Relaxed structures: BaCdSb2

Biaxial strain was applied to BaCdSb2 in the (001) plane. Positive strain is tensile. Indices refer to the conventional cell of the ordered crystal (I4/mmm). The atoms and the rest of the lattice relaxed, so that the only stress is the imposed one.

BaCdSb2 (I4/mmm), unstable to distortion according to a learned potential, relaxed in PBEsol (VASP):
{"group": "I4/mmm", "cell": {"a": 4.526, "c": 23.957}, "sites": [["Ba", "4e", 0, 0, 0.1133], ["Cd", "4d", 0, 0.5, 0.25], ["Sb", "4c", 0, 0.5, 0], ["Sb", "4e", 0, 0, 0.3273]]}

BaCdSb2 (I4/mmm), unstable to distortion according to a learned potential, relaxed in r2SCAN (VASP):
{"group": "I4/mmm", "cell": {"a": 4.578, "c": 24.805}, "sites": [["Ba", "4e", 0, 0, 0.1115], ["Cd", "4d", 0, 0.5, 0.25], ["Sb", "4c", 0, 0.5, 0], ["Sb", "4e", 0, 0, 0.3246]]}

BaCdSb2 (I4/mmm), unstable to distortion according to a learned potential, relaxed in RPBE (SIESTA):
{"group": "I4/mmm", "cell": {"a": 4.68, "c": 25.044}, "sites": [["Ba", "4e", 0, 0, 0.1121], ["Cd", "4d", 0, 0.5, 0.25], ["Sb", "4c", 0, 0.5, 0], ["Sb", "4e", 0, 0, 0.326]]}

BaCdSb2 (I4/mmm), -1.5% biaxial strain in the (001) plane, relaxed in PBEsol (VASP):
{"group": "I4/mmm", "cell": {"a": 4.458, "c": 24.307}, "sites": [["Ba", "4e", 0, 0, 0.1122], ["Cd", "4d", 0, 0.5, 0.25], ["Sb", "4c", 0, 0.5, 0], ["Sb", "4e", 0, 0, 0.327]]}

BaCdSb2 (I4/mmm), -1.5% biaxial strain in the (001) plane, relaxed in r2SCAN (VASP):
{"group": "I4/mmm", "cell": {"a": 4.51, "c": 25.099}, "sites": [["Ba", "4e", 0, 0, 0.1106], ["Cd", "4d", 0, 0.5, 0.25], ["Sb", "4c", 0, 0.5, 0], ["Sb", "4e", 0, 0, 0.3245]]}

BaCdSb2 (I4/mmm), -1.5% biaxial strain in the (001) plane, relaxed in RPBE (SIESTA):
{"group": "I4/mmm", "cell": {"a": 4.61, "c": 25.329}, "sites": [["Ba", "4e", 0, 0, 0.1112], ["Cd", "4d", 0, 0.5, 0.25], ["Sb", "4c", 0, 0.5, 0], ["Sb", "4e", 0, 0, 0.3259]]}

BaCdSb2 (I4/mmm), -3% biaxial strain in the (001) plane, relaxed in PBEsol (VASP):
{"group": "I4/mmm", "cell": {"a": 4.39, "c": 24.662}, "sites": [["Ba", "4e", 0, 0, 0.1112], ["Cd", "4d", 0, 0.5, 0.25], ["Sb", "4c", 0, 0.5, 0], ["Sb", "4e", 0, 0, 0.3267]]}

BaCdSb2 (I4/mmm), -3% biaxial strain in the (001) plane, relaxed in r2SCAN (VASP):
{"group": "I4/mmm", "cell": {"a": 4.441, "c": 25.411}, "sites": [["Ba", "4e", 0, 0, 0.1098], ["Cd", "4d", 0, 0.5, 0.25], ["Sb", "4c", 0, 0.5, 0], ["Sb", "4e", 0, 0, 0.3244]]}

BaCdSb2 (I4/mmm), -3% biaxial strain in the (001) plane, relaxed in RPBE (SIESTA):
{"group": "I4/mmm", "cell": {"a": 4.539, "c": 25.614}, "sites": [["Ba", "4e", 0, 0, 0.1104], ["Cd", "4d", 0, 0.5, 0.25], ["Sb", "4c", 0, 0.5, 0], ["Sb", "4e", 0, 0, 0.3258]]}

BaCdSb2 (I4/mmm), -4.5% biaxial strain in the (001) plane, relaxed in PBEsol (VASP):
{"group": "I4/mmm", "cell": {"a": 4.322, "c": 25.02}, "sites": [["Ba", "4e", 0, 0, 0.1101], ["Cd", "4d", 0, 0.5, 0.25], ["Sb", "4c", 0, 0.5, 0], ["Sb", "4e", 0, 0, 0.3265]]}

BaCdSb2 (I4/mmm), -4.5% biaxial strain in the (001) plane, relaxed in r2SCAN (VASP):
{"group": "I4/mmm", "cell": {"a": 4.372, "c": 25.72}, "sites": [["Ba", "4e", 0, 0, 0.109], ["Cd", "4d", 0, 0.5, 0.25], ["Sb", "4c", 0, 0.5, 0], ["Sb", "4e", 0, 0, 0.3244]]}

BaCdSb2 (I4/mmm), -4.5% biaxial strain in the (001) plane, relaxed in RPBE (SIESTA):
{"group": "I4/mmm", "cell": {"a": 4.469, "c": 25.916}, "sites": [["Ba", "4e", 0, 0, 0.1095], ["Cd", "4d", 0, 0.5, 0.25], ["Sb", "4c", 0, 0.5, 0], ["Sb", "4e", 0, 0, 0.3257]]}

BaCdSb2 (I4/mmm), -4.5% biaxial strain in the (001) plane, other dimensions held, relaxed in PBEsol (VASP):
{"group": "I4/mmm", "cell": {"a": 4.322, "c": 23.959}, "sites": [["Ba", "4e", 0, 0, 0.1119], ["Cd", "4d", 0, 0.5, 0.25], ["Sb", "4c", 0, 0.5, 0], ["Sb", "4e", 0, 0, 0.3289]]}

BaCdSb2 (I4/mmm), -4.5% biaxial strain in the (001) plane, other dimensions held, relaxed in r2SCAN (VASP):
{"group": "I4/mmm", "cell": {"a": 4.372, "c": 24.798}, "sites": [["Ba", "4e", 0, 0, 0.1106], ["Cd", "4d", 0, 0.5, 0.25], ["Sb", "4c", 0, 0.5, 0], ["Sb", "4e", 0, 0, 0.3262]]}

BaCdSb2 (I4/mmm), -4.5% biaxial strain in the (001) plane, other dimensions held, relaxed in RPBE (SIESTA):
{"group": "I4/mmm", "cell": {"a": 4.469, "c": 25.043}, "sites": [["Ba", "4e", 0, 0, 0.1109], ["Cd", "4d", 0, 0.5, 0.25], ["Sb", "4c", 0, 0.5, 0], ["Sb", "4e", 0, 0, 0.3276]]}
